Crystal record: CoZn2O3 (Cm)

The starting structure is that of ZnO (F-43m), with 1/3 of the Zn replaced by Co in one ordered arrangement.

How was it computed?
The geometry is from PBEsol (VASP, 520 eV cutoff) under symmetry constraints. Values from the machine-learned potential SevenNet-l3i5 follow a separate relaxation.

Computing times, on virtual CPUs of a shared server
Method | k-points | One run
PBEsol (VASP) | 6×6×6 | 2.5 min on 6 CPUs
r2SCAN (VASP) | 6×6×6 | 9.3 min on 16 CPUs
SevenNet-l3i5 | n/a | under 1 s on 1 CPU
One run is the wall time to compute the 12-atom cell from scratch, at fixed geometry with those k-points, plus any analysis of its bands, orbitals and charges, which differs between methods.

To within 0.02 Å, the relaxed crystal has the higher symmetry Imm2. In a test of crystals so near a higher symmetry, about one in twenty had stopped over 1 meV per atom short of its minimum. The density of states is a broadened average over interpolated bands, and can be 20% or more from the value at the Fermi level itself. PBEsol often misses the gap of magnetic compounds like this one. Bulk CoZn2O3 was computed with one antiparallel order, which can lower its symmetry. At its relaxed geometry under PBEsol, the parallel order ends about 45 meV per magnetic atom higher, and no other order was tried.

What does the calculation predict?
Property | Method and value
Formation energy (eV/atom) | PBEsol gives −1.173
Volume per atom (Å³) | PBEsol gives 11.65, SevenNet-l3i5 gives 12.41
Bulk modulus (GPa) | SevenNet-l3i5 gives 118
Density of states within 0.4 eV of E_F (states/eV per atom) | PBEsol gives 0.19

It has no band gap in PBEsol, and the states at the Fermi level are mainly Co d. In Quantum ESPRESSO, PBEsol gives a density of states within 0.4 eV of E_F of 0.26 states/eV per atom. Local-orbital LDA in the program SIESTA disagrees on the density of states within 0.4 eV of E_F, giving 0.44 states/eV per atom.

What is known of its stability?
At 0 K, SevenNet-l3i5 finds no imaginary vibration at the zone centre.

Where are the atoms?
{"space_group": "Cm (No. 8)", "abc_angstrom": [5.56, 9.62, 3.191], "angles": [90, 125.02, 90], "sites": [["O", "2a", 0.243, 0, 0.7423], ["O", "4b", 0.2522, 0.3353, 0.7525], ["Co", "2a", 0.0041, 0, 0.0033], ["Zn", "4b", 0.4992, 0.1668, 0.9997]]}